Crystal record: Co2Cu3 (Immm)

The starting structure is that of Cu (Fm-3m), with 2/5 of the Cu replaced by Co in one ordered arrangement.

How was it computed?
PBEsol: plane-wave DFT (VASP), gave the structure
MACE-MPA-0: machine-learned potential, relaxed for itself

Computing times, on virtual CPUs of a shared server
Method | k-points | One run
PBEsol (VASP) | 16×16×16 | 5.1 min on 12 CPUs
MACE-MPA-0 | n/a | under 1 s on 1 CPU
One run is the wall time to compute the 5-atom cell from scratch, at fixed geometry with those k-points, plus any analysis of its bands, orbitals and charges, which differs between methods.

The density of states is a broadened average over interpolated bands, and can be 20% or more from the value at the Fermi level itself. Bulk Co2Cu3 was computed with parallel spins. At its relaxed geometry under PBEsol, the lower of two antiparallel starts ends within 15 meV per magnetic atom, so the true order is left open.

What does the calculation predict?
Property | Method and value
Formation energy (eV/atom) | PBEsol gives 0.094, MACE-MPA-0 gives 0.093
Spin moment per atom (μB) | PBEsol gives 0.58
Volume per atom (Å³) | PBEsol gives 10.93, MACE-MPA-0 gives 11.55
Bulk modulus (GPa) | MACE-MPA-0 gives 146
Density of states at E_F (states/eV per atom) | PBEsol gives 0.74

It has no band gap in PBEsol, and the states at the Fermi level are mainly Co d.

What is known of its stability?
At 0 K, MACE-MPA-0 finds no imaginary vibration in a supercell of 80 atoms. In PBEsol it is unstable against its elements.

Where are the atoms?
{"space_group": "Immm (No. 71)", "abc_angstrom": [2.487, 3.489, 12.601], "angles": [90, 90, 90], "sites": [["Co", "4i", 0, 0, 0.2061], ["Cu", "4i", 0, 0, 0.3995], ["Cu", "2a", 0, 0, 0]]}